Relaxed structures: SiO2

Biaxial strain was applied to SiO2 in the (0001) plane. Positive strain is tensile. The atoms and the rest of the lattice relaxed, so that the only stress is the imposed one.

SiO2 (P3121), -2% biaxial strain in the (0001) plane, relaxed in PBE (VASP):
{"group": "P3_121", "cell": {"a": 4.929, "c": 5.539}, "sites": [["O", "6c", 0.145, 0.7331, 0.4536], ["Si", "3a", 0, 0.4706, "2/3"]]}

SiO2 (P3121), +1% biaxial strain in the (0001) plane, relaxed in PBE (VASP):
{"group": "P3_121", "cell": {"a": 5.08, "c": 5.506}, "sites": [["O", "6c", 0.1701, 0.7537, 0.4688], ["Si", "3a", 0, 0.4814, "2/3"]]}

SiO2 (P3121), +2% biaxial strain in the (0001) plane, relaxed in PBE (VASP):
{"group": "P3_121", "cell": {"a": 5.13, "c": 5.495}, "sites": [["O", "6c", 0.1813, 0.7636, 0.477], ["Si", "3a", 0, 0.4865, "2/3"]]}

SiO2 (P3121), +2% biaxial strain in the (0001) plane, other dimensions held, relaxed in PBE (VASP):
{"group": "P3_121", "cell": {"a": 5.13, "c": 5.518}, "sites": [["O", "6c", 0.185, 0.7672, 0.4801], ["Si", "3a", 0, 0.4884, "2/3"]]}
